Relaxed structures from a DFT study of interstitial B in La2O3 (P-3m1)

They can include metastable forms and reference structures, such as a clean host or a free molecule. Learned potentials proposed many of the starting structures, and made any amorphous part.

A periodic cell (BLa24O36, charge +3), relaxed in r2SCAN:
61
Lattice="7.8705 0 -6.1266 -3.9353 6.8161 -6.1266 3.9353 6.8161 6.1266" pbc="T T T"
O 4.459 5.063 -9.725
B 5.213 6.048 -9.107
O 2.05 5.613 -8.364
O 4.014 9.18 -8.203
O 5.721 5.802 -7.835
La 2.009 7.938 -7.633
La 5.948 8.181 -7.308
La 3.758 4.454 -7.242
O 5.963 3.308 -6.102
O 0.055 6.889 -6.135
O 7.891 7.058 -6.06
O 1.854 10.16 -6.064
O 6.202 10.373 -6.08
O 3.694 6.889 -6.021
La -1.824 5.603 -5.458
La 0.006 9.111 -4.709
La 5.983 12.54 -4.669
La 3.997 2.213 -4.589
La 7.879 2.276 -4.58
La 5.885 5.716 -4.615
La 3.808 9.041 -4.62
La 1.861 5.721 -4.531
La 7.912 9.166 -4.517
O 3.898 4.545 -4.055
O 3.977 11.369 -4.079
O 7.836 4.575 -4.014
O -0.233 4.655 -3.969
O 5.881 8 -4.03
O 5.955 1.123 -3.925
O 1.883 7.946 -3.873
O -2.307 7.228 -3.61
O -0.014 2.338 -2.262
O 9.791 5.706 -2.271
O -0.171 9.086 -2.323
O 3.95 2.289 -2.212
O 5.868 5.692 -2.186
O 3.878 9.072 -2.232
O 1.887 5.596 -2.069
O 7.801 9.184 -2.124
O 2.009 12.491 -2.104
La 1.935 1.229 -1.657
La 4.041 11.311 -1.729
La -0.082 11.37 -1.694
La 3.932 4.548 -1.551
La -0.094 4.495 -1.535
La 7.863 4.641 -1.548
La 1.88 7.96 -1.495
La 5.821 7.966 -1.537
La 9.83 7.972 -1.511
O 3.907 6.881 -0.057
O 5.747 10.261 -0.066
O 7.971 6.811 0.008
O 1.85 10.16 -0.024
O 1.9 3.111 0.094
La 5.903 5.689 1.458
La 1.926 5.76 1.452
La 3.895 9.125 1.456
O 3.91 4.594 2.044
O 5.891 7.964 2.08
O 1.95 7.991 2.189
O 3.893 6.81 6.023

A periodic cell (BLa24O36, charge +1), relaxed in r2SCAN:
61
Lattice="7.8705 0 -6.1266 -3.9353 6.8161 -6.1266 3.9353 6.8161 6.1266" pbc="T T T"
B 4.479 5.913 -9.216
O 5.651 5.655 -8.47
O 1.947 5.57 -8.224
O 4.01 9.179 -8.207
La 2.09 7.859 -7.661
La 5.923 7.949 -7.727
La 3.782 4.35 -7.184
O 7.711 6.754 -6.252
O 5.862 3.457 -6.199
O 0.157 6.8 -6.091
O 3.911 6.819 -6.069
O 6.087 10.35 -6.003
La -1.717 5.773 -5.083
La 0.111 9.152 -4.67
La 1.952 5.749 -4.554
La 5.914 5.696 -4.591
La 3.965 9.103 -4.649
La 7.847 9.189 -4.572
La 5.965 12.558 -4.574
La 3.899 2.2 -4.511
La 7.919 2.167 -4.542
O -1.792 7.999 -4.12
O 3.903 4.507 -4.025
O 7.854 4.519 -3.964
O -0.052 4.608 -3.98
O 5.928 7.973 -3.965
O 3.954 11.393 -3.978
O 5.859 1.187 -3.938
O 2 7.993 -3.932
O 8.044 11.533 -3.746
O -0.071 2.307 -2.224
O 1.938 5.705 -2.166
O 5.868 5.668 -2.176
O 9.797 5.71 -2.195
O 0.002 9.122 -2.191
O 3.914 9.069 -2.213
O 3.952 2.251 -2.1
O 7.812 9.133 -2.14
O 1.981 12.54 -2.05
La 3.949 11.307 -1.597
La 1.897 1.246 -1.534
La -0.062 4.549 -1.513
La 3.898 4.539 -1.514
La 7.841 4.601 -1.497
La 5.851 7.925 -1.501
La 1.946 7.963 -1.503
La 9.798 7.973 -1.515
La -0.052 11.39 -1.548
O 1.882 3.48 -0.128
O 11.756 6.871 -0.053
O 3.918 6.86 -0.023
O 7.837 6.853 0.03
O 5.82 10.131 -0.007
O 1.935 10.266 0.036
O 5.931 3.483 0.056
La 1.922 5.671 1.494
La 5.906 5.697 1.524
La 3.868 9.105 1.495
O 3.915 4.601 2.141
O 1.881 7.948 2.121
O 5.842 7.968 2.216

A periodic cell (BLa24O36, charge -1, atomic moments summing to 1.2 μB), relaxed in r2SCAN:
61
Lattice="7.8705 0 -6.1266 -3.9353 6.8161 -6.1266 3.9353 6.8161 6.1266" pbc="T T T"
O 5.92 5.691 -8.256
O 3.975 9.162 -8.279
O 1.941 5.706 -8.166
La 3.95 4.551 -7.561
La 2.02 8.023 -7.616
La 5.927 7.982 -7.602
O 2.023 10.216 -6.156
O 2.002 3.454 -6.12
O 5.929 3.471 -6.095
O 0.08 6.949 -6.123
O 3.975 6.881 -6.106
O 5.843 10.082 -6.058
O 7.416 12.728 -6.015
La 4.045 2.321 -4.672
La 1.987 5.721 -4.655
La 0.006 9.039 -4.668
La 7.936 2.388 -4.569
La -2.015 5.693 -4.57
La 5.934 5.732 -4.624
La 3.966 9.078 -4.616
La 7.846 9.15 -4.609
La 5.788 12.465 -4.431
O 0.003 4.629 -4.025
O 3.967 4.598 -3.987
O 7.891 4.648 -3.969
O 5.97 1.145 -3.94
O -1.94 7.977 -3.869
O 1.992 7.96 -3.941
O 5.938 7.972 -3.887
O 3.876 11.295 -3.89
O 7.853 11.326 -3.765
O 0.02 2.384 -2.347
O 4.054 2.369 -2.256
O 9.876 5.69 -2.313
O 2.044 12.553 -2.293
O 1.987 5.696 -2.189
O 0.039 9.068 -2.211
O 5.939 5.701 -2.149
O 3.956 9.098 -2.1
O 7.901 9.074 -2.103
La 2.051 1.249 -1.655
La 0.09 11.332 -1.688
La 9.9 7.958 -1.593
La 0.016 4.565 -1.531
La 3.972 4.588 -1.517
La 7.941 4.598 -1.499
La 1.979 7.955 -1.509
La 5.921 7.974 -1.473
La 3.896 11.384 -1.451
B 0.214 0.247 -0.157
O 1.978 3.454 -0.059
O 7.918 6.725 0.026
O 3.947 6.829 -0.035
O 0.013 6.87 -0.018
O 1.966 10.316 -0.046
La 1.995 5.73 1.436
La 5.94 5.699 1.44
La 3.972 9.151 1.436
O 3.97 4.538 2.03
O 5.97 8.012 2.024
O 1.98 8.016 2.09

A periodic cell (BLa24O36, charge -3), relaxed in r2SCAN:
61
Lattice="7.8705 0 -6.1266 -3.9353 6.8161 -6.1266 3.9353 6.8161 6.1266" pbc="T T T"
O 5.949 5.702 -8.225
O 3.971 9.152 -8.242
O 2.024 5.716 -8.051
La 4.015 4.502 -7.58
La 1.991 8.049 -7.573
La 5.969 8.008 -7.616
O 2.065 3.384 -6.092
O 5.847 3.46 -6.112
O 0.066 6.905 -6.062
O 5.912 10.007 -6.076
O 2.054 10.225 -6.124
O 4.019 6.884 -6.037
La 2.018 5.742 -4.656
La 3.953 2.298 -4.592
La 7.894 2.302 -4.568
La -1.927 5.727 -4.56
La 5.921 5.702 -4.637
La 0.05 9.098 -4.623
La 4.021 9.1 -4.623
La 7.878 9.11 -4.625
La 5.943 12.522 -4.376
O 0.114 4.609 -3.995
O 7.845 4.602 -4.028
O 3.946 4.587 -3.943
O 5.957 7.94 -3.9
O -1.883 8.036 -3.896
O 2.027 7.984 -3.946
O 3.988 11.332 -3.919
O 7.933 11.321 -3.861
O 5.87 1.194 -3.836
O 9.798 5.638 -2.527
O -0.002 2.411 -2.351
O 2.117 12.511 -2.334
O 2.005 5.739 -2.154
O 5.956 5.653 -2.172
O 0.085 9.104 -2.188
O 7.891 9.099 -2.182
O 3.996 2.363 -2.134
O 3.991 9.121 -2.139
La 9.92 7.924 -1.594
La 0.07 11.458 -1.601
La 1.926 1.153 -1.518
La 0.056 4.55 -1.538
La 3.97 4.589 -1.504
La 7.978 4.62 -1.543
La 5.963 7.945 -1.486
La 2.023 8.014 -1.505
La 3.92 11.386 -1.474
O 10.624 6.095 -0.266
B 0.067 0.053 -0.078
O 4.014 6.847 -0.081
O 2.079 10.282 -0.062
O 1.947 3.474 -0.046
O 7.724 6.84 -0.01
O -0.005 6.887 -0.013
La 1.982 5.696 1.371
La 5.982 5.7 1.458
La 3.991 9.145 1.453
O 3.993 4.561 2.023
O 2.01 7.997 2.012
O 5.925 7.985 2.138

A periodic cell (BLa24O36, charge -2, atomic moments summing to 0.6 μB), relaxed in r2SCAN:
61
Lattice="7.8705 0 -6.1266 -3.9353 6.8161 -6.1266 3.9353 6.8161 6.1266" pbc="T T T"
O 5.96 5.702 -8.214
O 3.967 9.153 -8.237
O 1.986 5.694 -8.11
La 3.999 4.531 -7.59
La 1.998 8.025 -7.595
La 5.963 8.007 -7.604
O 2.066 3.397 -6.099
O 5.879 3.442 -6.135
O 0.053 6.893 -6.074
O 3.994 6.868 -6.063
O 5.901 10.08 -6.068
O 2.003 10.213 -6.135
La 3.98 2.29 -4.619
La 7.913 2.34 -4.554
La 2.023 5.722 -4.648
La 5.925 5.713 -4.64
La 0.04 9.099 -4.622
La 3.994 9.082 -4.623
La 7.886 9.128 -4.627
La -1.884 5.726 -4.543
La 5.858 12.46 -4.4
O 0.103 4.594 -3.99
O 3.966 4.575 -3.96
O 7.857 4.612 -4.019
O 5.92 1.149 -3.889
O -1.903 8.019 -3.877
O 2.012 7.972 -3.942
O 5.953 7.955 -3.921
O 3.928 11.307 -3.918
O 7.916 11.374 -3.886
O 9.809 5.67 -2.454
O 0.026 2.379 -2.353
O 2.065 12.51 -2.332
O 4.004 2.336 -2.173
O 2.008 5.718 -2.163
O 5.945 5.672 -2.18
O 0.071 9.107 -2.173
O 7.891 9.115 -2.184
O 3.985 9.108 -2.133
La 9.907 7.981 -1.583
La 0.071 11.419 -1.577
La 1.978 1.167 -1.541
La 0.062 4.537 -1.528
La 3.974 4.572 -1.513
La 7.96 4.628 -1.536
La 2.011 7.99 -1.503
La 5.958 7.953 -1.495
La 3.892 11.375 -1.47
O 10.743 6.203 -0.229
B 0.142 0.1 -0.065
O 2.051 10.281 -0.058
O 1.973 3.463 -0.041
O 3.997 6.834 -0.05
O 7.76 6.807 -0.019
O 0.019 6.899 -0.009
La 1.991 5.716 1.41
La 4.002 9.132 1.448
La 5.943 5.699 1.452
O 3.974 4.552 2.07
O 2.007 8.015 2.05
O 5.948 7.984 2.113

A periodic cell (BLa24O36, atomic moments summing to 0.6 μB), relaxed in r2SCAN:
61
Lattice="7.8705 0 -6.1266 -3.9353 6.8161 -6.1266 3.9353 6.8161 6.1266" pbc="T T T"
O 5.922 5.665 -8.26
O 3.982 9.177 -8.268
O 1.913 5.687 -8.216
La 3.921 4.559 -7.578
La 5.901 7.94 -7.603
La 2.044 7.989 -7.633
O 0.09 6.943 -6.151
O 3.949 6.877 -6.154
O 5.955 3.447 -6.108
O 1.982 3.461 -6.14
O 5.884 10.222 -6.074
O 7.582 12.843 -6.011
La 4.076 2.301 -4.698
La -0.006 9.013 -4.67
La -1.985 5.657 -4.555
La 2.004 5.699 -4.649
La 5.939 5.745 -4.635
La 3.923 9.104 -4.61
La 7.855 9.147 -4.624
La 7.945 2.443 -4.545
La 5.772 12.422 -4.473
O 6.03 1.107 -3.998
O 0.018 4.6 -4.023
O 3.985 4.585 -4.014
O 7.906 4.664 -3.952
O -1.969 7.947 -3.857
O 1.997 7.954 -3.948
O 5.907 8.001 -3.931
O 3.819 11.337 -3.85
O 7.846 11.338 -3.797
O 0.043 2.33 -2.347
O 4.097 2.359 -2.285
O 9.904 5.73 -2.267
O 2.002 5.678 -2.188
O 5.931 5.734 -2.176
O 0.02 8.997 -2.208
O 1.879 12.595 -2.166
O 3.936 9.11 -2.108
O 7.885 9.084 -2.118
La 2.127 1.302 -1.672
La -0.002 11.222 -1.658
La 9.865 8.005 -1.606
La 0.029 4.543 -1.534
La 3.998 4.586 -1.534
La 7.921 4.625 -1.481
La 1.979 7.935 -1.506
La 5.902 7.995 -1.488
La 3.856 11.406 -1.444
B 0.271 0.355 -0.068
O 1.996 3.416 -0.076
O 5.957 3.432 -0.021
O 7.932 6.725 0.018
O 0.016 6.834 -0.005
O 3.962 6.805 0.002
O 1.932 10.269 -0.038
La 3.982 9.132 1.429
La 2.007 5.739 1.455
La 5.884 5.705 1.481
O 5.999 8.011 2.033
O 3.945 4.492 2.077
O 1.975 8.014 2.103

A periodic cell (BLa24O36, charge +2, atomic moments summing to 0.5 μB), relaxed in r2SCAN:
61
Lattice="7.8705 0 -6.1266 -3.9353 6.8161 -6.1266 3.9353 6.8161 6.1266" pbc="T T T"
O 4.464 5.048 -9.735
O 5.555 7.224 -9.729
B 5.215 6.038 -9.106
O 1.995 5.768 -8.283
O 4.028 9.198 -8.215
O 5.709 5.771 -7.835
La 2.022 8 -7.621
La 3.691 4.417 -7.348
La 5.943 8.169 -7.297
O 6.017 3.3 -6.072
O 0.025 6.95 -6.101
O 7.875 7.027 -6.089
O 6.162 10.354 -6.111
O 3.724 6.926 -5.999
La -1.814 5.605 -5.468
La 0.012 9.129 -4.708
La 4.012 2.203 -4.619
La 7.885 2.285 -4.577
La 1.876 5.742 -4.564
La 5.87 5.679 -4.646
La 3.852 9.052 -4.591
La 5.979 12.492 -4.606
La 7.877 9.201 -4.462
O 3.883 4.534 -4.06
O 3.919 11.393 -4.08
O 7.842 4.579 -4.007
O -0.215 4.653 -3.985
O 5.9 7.938 -4.033
O 5.969 1.136 -3.936
O 1.882 7.96 -3.888
O 0.006 2.334 -2.27
O 9.802 5.7 -2.271
O -0.18 9.082 -2.327
O 3.955 2.305 -2.233
O 5.858 5.684 -2.194
O 3.83 9.032 -2.214
O 1.882 5.606 -2.1
O 2.013 12.494 -2.104
O 7.898 9.072 -2.043
La 1.96 1.229 -1.665
La 4.063 11.289 -1.746
La -0.079 11.362 -1.682
La 3.922 4.561 -1.566
La 5.825 7.981 -1.57
La -0.088 4.49 -1.546
La 7.869 4.656 -1.534
La 9.874 7.942 -1.484
La 1.85 7.96 -1.489
O 5.748 10.251 -0.073
O 7.972 6.768 0.025
O 3.881 6.877 -0.037
O 1.834 10.162 -0.023
O 1.904 3.128 0.072
O 5.773 3.377 0.056
La 5.894 5.703 1.443
La 3.886 9.118 1.446
La 1.919 5.775 1.456
O 3.902 4.603 2.058
O 5.897 7.977 2.071
O 1.951 7.995 2.193
O 3.929 6.785 6.015

A periodic cell (BLa24O36, charge +1), relaxed in r2SCAN:
61
Lattice="7.8705 0 -6.1266 -3.9353 6.8161 -6.1266 3.9353 6.8161 6.1266" pbc="T T T"
O 5.881 5.34 -8.445
O 1.904 5.728 -8.205
La 3.847 4.451 -7.653
La 6.036 7.525 -7.734
La 1.93 7.969 -7.466
O 4.475 9.328 -7.272
B 5.631 9.708 -6.513
O 3.991 6.531 -6.158
O -0.017 6.864 -6.223
O 5.723 11.015 -6.171
O 5.916 3.207 -6.135
La 7.878 2.257 -4.848
La -2.074 5.546 -4.708
La 1.986 5.578 -4.675
La 7.814 9.05 -4.656
La 3.994 2.219 -4.602
La 5.842 5.642 -4.623
La -0.081 9.012 -4.636
La 3.833 9.06 -4.525
La 5.878 12.678 -4.48
O -0.003 4.478 -4.116
O 3.925 4.45 -3.954
O -2.074 7.844 -3.97
O 1.945 7.872 -4.026
O 7.726 11.327 -3.984
O 7.806 4.445 -3.915
O 5.814 7.93 -3.914
O 3.905 11.34 -3.916
O 6.094 1.303 -3.682
O 0.005 2.187 -2.301
O 9.821 5.704 -2.334
O -0.01 8.977 -2.251
O 3.932 2.207 -2.165
O 1.949 5.62 -2.236
O 5.78 5.723 -2.183
O 7.833 9.015 -2.242
O 1.905 12.455 -2.205
O 3.837 9.071 -2.108
La 1.972 1.083 -1.576
La 0.025 4.419 -1.627
La 9.827 7.929 -1.606
La -0.03 11.308 -1.601
La 3.912 4.487 -1.501
La 7.787 4.808 -1.549
La 1.917 7.868 -1.52
La 5.854 7.984 -1.496
La 3.889 11.364 -1.498
O -0.06 6.601 -0.128
O 5.932 10.158 -0.058
O 1.892 3.326 -0.05
O 5.763 3.393 -0.004
O 3.883 6.738 0.012
O 7.917 6.858 -0.041
O 11.703 6.88 -0.009
O 1.82 10.271 -0.042
La 1.919 5.62 1.442
La 3.929 8.997 1.42
La 5.846 5.616 1.478
O 1.909 7.923 2.011
O 3.891 4.471 2.129
O 5.926 7.895 2.102

A periodic cell (BLa24O36, atomic moments summing to 0.7 μB), relaxed in r2SCAN:
61
Lattice="7.8705 0 -6.1266 -3.9353 6.8161 -6.1266 3.9353 6.8161 6.1266" pbc="T T T"
B 4.471 5.927 -9.191
O 5.752 5.637 -8.526
O 1.832 5.595 -8.189
O 3.997 9.182 -8.208
La 2.095 7.846 -7.66
La 5.893 7.908 -7.75
La 3.804 4.42 -7.288
O 7.727 6.703 -6.262
O 5.868 3.406 -6.178
O 3.94 6.841 -6.047
O 0.107 6.867 -6.038
O 6.062 10.374 -5.974
La -1.785 5.788 -4.976
La 0.114 9.15 -4.674
La 3.911 2.233 -4.56
La 7.899 2.161 -4.558
La 5.919 5.699 -4.619
La 1.955 5.755 -4.592
La 3.971 9.107 -4.638
La 7.862 9.21 -4.565
La 5.947 12.537 -4.532
O -1.807 8.079 -4.105
O 3.908 4.527 -4.026
O 7.854 4.518 -3.961
O 0.001 4.564 -4.029
O 5.942 7.979 -3.967
O 5.846 1.175 -3.932
O 2.005 7.999 -3.929
O 3.926 11.375 -3.943
O 8.008 11.503 -3.739
O -0.05 2.295 -2.231
O 1.94 5.709 -2.199
O 5.872 5.683 -2.197
O 9.797 5.702 -2.196
O -0.005 9.114 -2.174
O 3.919 9.051 -2.202
O 3.961 2.267 -2.126
O 7.835 9.105 -2.14
O 1.958 12.542 -2.047
La 1.926 1.241 -1.527
La -0.053 4.554 -1.541
La 3.902 4.55 -1.523
La 7.834 4.606 -1.494
La 5.872 7.936 -1.498
La 1.935 7.963 -1.494
La 9.819 7.974 -1.505
La 3.899 11.285 -1.534
La -0.06 11.387 -1.519
O 1.913 3.503 -0.149
O 11.735 6.893 -0.064
O 3.922 6.832 -0.017
O 7.833 6.827 0.027
O 5.847 10.128 -0.033
O 1.941 10.211 0.01
O 5.93 3.517 0.054
La 1.923 5.661 1.491
La 5.906 5.691 1.525
La 3.883 9.088 1.485
O 1.893 7.94 2.119
O 3.916 4.601 2.169
O 5.866 7.968 2.208

A periodic cell (BLa24O36, atomic moments summing to 0.6 μB), relaxed in r2SCAN:
61
Lattice="7.8705 0 -6.1266 -3.9353 6.8161 -6.1266 3.9353 6.8161 6.1266" pbc="T T T"
O 2.017 5.658 -8.266
O 5.889 5.71 -8.272
O 3.859 9.13 -8.281
La 1.91 7.891 -7.769
La 3.957 4.547 -7.603
La 5.831 7.967 -7.557
O 1.964 3.44 -6.098
O 5.935 3.45 -6.097
O 7.852 6.844 -6.087
O -3.896 6.853 -6.092
O 0.025 6.851 -6.093
O 3.998 6.873 -6.106
O 5.912 10.235 -6.04
B 2.216 10.361 -5.82
La 3.907 2.315 -4.685
La 1.94 5.773 -4.652
La 7.845 2.301 -4.616
La -1.986 5.725 -4.594
La 5.94 5.672 -4.605
La 7.893 9.085 -4.58
La 5.919 12.452 -4.618
La -0.053 9.073 -4.445
La 4.059 9.09 -4.432
O 5.889 1.113 -4.024
O -0.02 4.588 -3.964
O 3.904 4.607 -4.024
O 7.941 4.577 -3.983
O -2.033 7.977 -3.879
O 1.995 7.991 -3.887
O 7.897 11.35 -3.932
O 5.981 7.911 -3.841
O 4.012 11.401 -3.779
O 3.865 2.265 -2.374
O -0.005 2.323 -2.16
O 1.892 5.735 -2.209
O 5.901 5.608 -2.142
O 9.931 5.737 -2.143
O -0.035 9.109 -2.054
O 3.987 9.072 -2.05
O 7.89 9.086 -2.094
O 2.01 12.56 -2.072
La 3.809 4.593 -1.636
La 7.984 4.615 -1.569
La 1.98 1.224 -1.471
La -0.023 4.592 -1.481
La 9.877 7.982 -1.47
La 5.932 7.883 -1.416
La 1.963 7.974 -1.448
La 0.057 11.391 -1.442
La 3.971 11.358 -1.413
O 5.139 3.012 -0.29
O 1.954 3.432 -0.046
O 3.852 6.776 -0.029
O 7.868 6.795 0.004
O 1.974 10.241 0.012
La 2.047 5.709 1.503
La 3.923 9.152 1.514
La 5.979 5.765 1.683
O 5.853 8.008 2.147
O 3.969 4.576 2.244
O 1.984 7.978 2.196

A periodic cell (BLa24O36, charge -1, atomic moments summing to 1.1 μB), relaxed in r2SCAN:
61
Lattice="7.8705 0 -6.1266 -3.9353 6.8161 -6.1266 3.9353 6.8161 6.1266" pbc="T T T"
O 5.911 5.737 -8.56
O 1.946 5.629 -8.287
O 3.967 9.034 -8.228
La 3.928 4.529 -7.73
La 1.967 7.901 -7.579
La 5.943 7.865 -7.643
O 5.932 4.552 -6.37
O 0.036 6.785 -6.124
O 3.848 6.855 -6.085
O 1.981 10.175 -6.084
O 5.882 10.207 -6.12
B 5.883 3.233 -6.025
La -1.95 5.67 -4.709
La 7.869 9.064 -4.662
La 2.009 5.666 -4.643
La 0.033 9.068 -4.64
La 3.921 9.069 -4.619
La 5.876 12.482 -4.627
La 3.913 2.189 -4.495
La 7.881 2.2 -4.512
La 5.884 5.748 -4.408
O 0.041 4.51 -4.048
O -1.91 7.961 -4.016
O 7.852 11.348 -4.034
O 3.916 4.518 -3.87
O 7.868 4.531 -3.883
O 1.963 7.932 -3.943
O 5.887 8.004 -3.896
O 3.916 11.341 -3.944
O 5.904 1.051 -3.839
O -0.011 2.247 -2.269
O 7.884 9.06 -2.264
O 9.842 5.591 -2.179
O 1.986 5.689 -2.191
O -0.012 9.077 -2.191
O 3.899 2.233 -2.071
O 3.93 9.074 -2.149
O 1.957 12.469 -2.146
O 5.908 5.689 -2.004
La 0.035 4.537 -1.613
La 9.837 7.863 -1.565
La 1.899 1.117 -1.487
La 3.906 4.524 -1.45
La 7.887 4.486 -1.457
La 1.955 7.939 -1.495
La 5.929 8.013 -1.452
La -0.004 11.322 -1.508
La 3.932 11.33 -1.497
O 1.958 3.459 -0.048
O 3.903 6.8 0.027
O 7.906 6.779 0.048
O 0.04 6.915 -0.037
O 5.902 10.146 -0.042
O 1.953 10.18 -0.023
La 1.943 5.624 1.484
La 5.892 5.643 1.492
La 3.916 9.037 1.469
O 1.956 7.888 2.125
O 3.935 4.522 2.155
O 5.855 7.879 2.197
O 3.938 6.803 6.092

A periodic cell (BLa24O36, charge -2, atomic moments summing to 0.6 μB), relaxed in r2SCAN:
61
Lattice="7.8705 0 -6.1266 -3.9353 6.8161 -6.1266 3.9353 6.8161 6.1266" pbc="T T T"
O 5.863 5.646 -8.17
O 1.915 5.671 -8.192
O 3.894 9.106 -8.214
La 3.867 4.521 -7.558
La 1.936 7.965 -7.564
La 5.86 7.941 -7.547
O 5.84 3.348 -6.077
O 3.883 6.849 -6.078
O 7.837 6.773 -6.107
O 0.08 6.874 -6.106
O 5.867 10.181 -6.075
O -2.974 7.449 -6.011
B 7.659 13.503 -5.948
La 3.981 2.289 -4.655
La 1.896 5.703 -4.63
La 5.862 5.686 -4.618
La -0.1 9.039 -4.597
La 3.89 9.09 -4.594
La 7.805 9.112 -4.578
La 7.775 2.222 -4.549
La -2.06 5.695 -4.548
La 5.87 12.47 -4.544
O 3.879 4.565 -4.011
O 7.793 4.55 -3.961
O -0.037 4.534 -3.947
O 5.857 7.944 -3.936
O 1.914 7.981 -3.945
O 3.835 11.313 -3.894
O 5.767 1.149 -3.765
O -1.963 7.978 -3.717
O 7.847 11.248 -3.732
O 9.779 5.639 -2.254
O -0.038 2.264 -2.24
O 3.974 2.394 -2.195
O 1.903 5.699 -2.206
O 5.853 5.69 -2.189
O 1.918 12.522 -2.202
O -0.015 9.048 -2.12
O 7.779 9.043 -2.094
O 3.889 9.073 -2.142
La 2.059 1.221 -1.722
La 9.758 7.924 -1.562
La -0.054 11.308 -1.555
La -0.024 4.514 -1.501
La 3.877 4.598 -1.501
La 7.822 4.561 -1.503
La 1.922 7.947 -1.484
La 5.841 7.936 -1.455
La 3.869 11.36 -1.48
O 1.986 3.568 -0.062
O 5.898 3.459 0.023
O 7.789 6.734 -0.037
O 3.865 6.793 -0.042
O 1.959 10.201 -0.005
O 5.794 10.25 -0.018
La 1.903 5.649 1.483
La 5.869 5.632 1.494
La 3.868 9.113 1.477
O 5.894 7.971 1.999
O 3.895 4.506 2.12
O 1.907 7.949 2.104

A periodic cell (BLa24O36, charge -3), relaxed in r2SCAN:
61
Lattice="7.8705 0 -6.1266 -3.9353 6.8161 -6.1266 3.9353 6.8161 6.1266" pbc="T T T"
O 3.972 9.193 -8.321
O 1.942 5.702 -8.158
O 5.875 5.701 -8.152
La 2.054 8.016 -7.582
La 5.881 8.003 -7.582
La 3.907 4.56 -7.542
O 6.17 3.161 -6.181
O 3.987 7.236 -6.177
O 2.073 10.218 -6.075
O 5.948 10.295 -6.115
O 7.855 13.556 -6.116
O -0.209 6.713 -6.027
O 7.829 7.053 -6.022
O 3.905 4.573 -5.253
La -0.09 9.101 -4.66
La 7.846 2.343 -4.583
La -2.02 5.698 -4.554
La 3.862 9.087 -4.578
La 7.855 9.128 -4.552
La 5.89 12.495 -4.555
La 3.984 2.193 -4.529
La 1.815 5.685 -4.52
La 5.922 5.819 -4.528
O 7.889 4.653 -3.977
O 1.836 7.969 -3.97
O 5.959 1.094 -3.855
O -1.998 7.95 -3.908
O 3.927 11.394 -3.908
O 7.844 11.377 -3.883
O -0.125 4.523 -3.85
B 3.91 4.564 -3.829
O 5.887 8.075 -3.848
O 0.016 2.196 -2.186
O 9.86 5.69 -2.233
O 3.801 9.123 -2.19
O -0.05 9.154 -2.231
O 1.909 12.476 -2.233
O 3.941 2.127 -1.965
O 1.781 5.749 -1.964
O 7.841 9.102 -2.031
O 5.997 5.808 -1.941
La 1.954 1.1 -1.501
La -0.049 4.445 -1.453
La 3.908 4.564 -1.481
La 7.886 4.6 -1.501
La 9.832 7.949 -1.456
La 1.887 7.986 -1.499
La 5.779 8.048 -1.452
La -0.026 11.378 -1.514
La 3.881 11.376 -1.455
O 5.496 10.115 -0.053
O 1.858 3.325 0.049
O 3.849 6.961 0.043
O 1.856 10.279 0.013
O 8.046 6.742 0.103
La 5.914 5.65 1.465
La 1.966 5.757 1.466
La 3.949 9.082 1.548
O 3.911 4.564 2.059
O 5.928 7.883 2.15
O 1.923 7.986 2.22

A periodic cell (BLa24O36, charge -2, atomic moments summing to 0.6 μB), relaxed in r2SCAN:
61
Lattice="7.8705 0 -6.1266 -3.9353 6.8161 -6.1266 3.9353 6.8161 6.1266" pbc="T T T"
O 3.947 9.201 -8.322
O 1.942 5.695 -8.182
O 5.872 5.709 -8.179
La 3.911 4.568 -7.571
La 2.036 8.01 -7.59
La 5.858 8.01 -7.59
O 6.174 3.2 -6.187
O 3.968 7.24 -6.183
O 2.014 10.234 -6.088
O 5.912 10.287 -6.107
O 7.856 13.585 -6.115
O -0.149 6.725 -6.004
O 7.827 6.969 -6.01
O 3.902 4.625 -5.251
La 7.84 2.34 -4.589
La -2.02 5.705 -4.565
La 5.974 5.814 -4.551
La -0.077 9.098 -4.619
La 3.873 9.103 -4.59
La 7.859 9.124 -4.559
La 5.886 12.489 -4.566
La 3.97 2.126 -4.548
La 1.781 5.707 -4.545
O 7.888 4.645 -3.958
O 1.865 7.967 -3.952
O 5.95 1.089 -3.872
O -0.109 4.538 -3.859
B 3.921 4.482 -3.868
O -2.003 7.958 -3.915
O 5.886 8.053 -3.865
O 3.919 11.394 -3.917
O 7.843 11.376 -3.912
O 0.025 2.227 -2.184
O 9.841 5.7 -2.188
O -0.044 9.137 -2.19
O 3.82 9.095 -2.19
O 1.913 12.481 -2.192
O 7.847 9.115 -2.053
O 3.928 2.145 -2.012
O 1.843 5.753 -2.011
O 5.95 5.8 -1.999
La 1.946 1.111 -1.487
La -0.037 4.479 -1.455
La 7.864 4.603 -1.495
La 1.897 7.989 -1.482
La 5.807 8.044 -1.452
La 9.847 7.974 -1.463
La -0.032 11.38 -1.491
La 3.884 11.359 -1.468
La 3.907 4.539 -1.439
O 5.515 10.106 -0.052
O 1.906 3.362 0.04
O 1.877 10.256 0.018
O 7.979 6.804 0.119
O 3.87 6.903 0.068
La 1.973 5.749 1.5
La 5.887 5.657 1.499
La 3.947 9.087 1.545
O 3.905 4.553 2.126
O 5.914 7.885 2.18
O 1.929 7.987 2.219
